Hexagonal La3V2B3C3 from first principles

The starting structure is that of Tb3Mn2C6 (P63/m), with Mn replaced by V, Tb replaced by La, and the C on one of its sites replaced by B.

Method
VASP relaxed the atoms and the lattice in PBE, with PBE PAW potentials (B, C, V_pv, La), a 520 eV cutoff, Gaussian smearing of 0.1 eV and 4×4×5 k-points along the computed cell's own vectors. The spins are collinear and spin–orbit coupling is left out, so no moment has an orbital part. An atom's moment is the part within a sphere round it, so the atoms' moments needn't add up to the cell's. In a test, such moments on V to Ni lay typically 0.2 to 0.4 μB from measured ordered moments. In a test, a search of spin orders like the one below ended with antiparallel spins for three in four known antiferromagnets, and with parallel ones for seven in eight ferromagnets.

Computing times, on virtual CPUs of a shared Intel Xeon server
Method | k-points | Work | Runs | Total CPU time
PBE (VASP) | 4×4×5 | 1 cell of 22 atoms, relaxed | 5 | 2.8 h
A total includes any relaxation, mostly from another method's geometry, and further runs for band edges, spin states, other properties or references, whose cells and meshes can differ.

The PBE formation energy is against the pure elements, each relaxed by the same method, and has no fitted corrections. In a test on known compounds, such values lay typically 0.05 eV per atom from measured enthalpies, and over 0.18 in one case of ten. It doesn't show whether the crystal is stable against other compounds.

Results
Net spin moment of the 22-atom cell: PBE gives 0.00 μB
Formation energy: PBE gives −0.307 eV/atom
Volume: PBE gives 15.98 Å³ per atom

In PBE the state given has antiparallel spins that cancel, and no gap or one of under 0.1 eV. Its spins started with sizes of 2.5 μB on some of the V. The crystal was first relaxed from a start with parallel spins, and one other pattern of signs was then tried at that geometry. That lay 2 meV per atom of V below the first state, so it was relaxed in its turn and is the one given. The first had parallel spins, with a net moment of 1.55 μB for this cell. So small a difference leaves the true order open. The relaxation kept the symmetry of the atoms and their starting spins. Any distortions of under 0.02 Å were then averaged out.

Structure
The crystal is hexagonal (P63/m). Its 22-atom cell in JSON:
{"lattice_angstrom": [[8.8199, 0.0, 0.0], [-4.4099, 7.6382, 0.0], [0.0, 0.0, 5.2179]], "species": ["B", "B", "B", "B", "B", "B", "C", "C", "C", "C", "C", "C", "V", "V", "V", "V", "La", "La", "La", "La", "La", "La"], "fractional": [[0.769, 0.8208, 0.25], [0.9482, 0.769, 0.75], [0.8208, 0.0518, 0.75], [0.1792, 0.9482, 0.25], [0.0518, 0.231, 0.25], [0.231, 0.1792, 0.75], [0.5722, 0.7159, 0.25], [0.8563, 0.5722, 0.75], [0.7159, 0.1437, 0.75], [0.2841, 0.8563, 0.25], [0.4278, 0.2841, 0.75], [0.1437, 0.4278, 0.25], [0.0, 0.0, 0.0], [0.0, 0.0, 0.5], [0.3333, 0.6667, 0.25], [0.6667, 0.3333, 0.75], [0.6826, 0.0695, 0.25], [0.6132, 0.6826, 0.75], [0.0695, 0.3868, 0.75], [0.9305, 0.6132, 0.25], [0.3868, 0.3174, 0.25], [0.3174, 0.9305, 0.75]]}

Spin moments in μB, in the same order of atoms:
PBE: 0.01 −0.01 −0.01 0.01 0.01 −0.01 −0.02 0.02 0.02 −0.02 0.02 −0.02 0.00 0.00 0.53 −0.53 0.00 0.00 0.00 0.00 0.00 0.00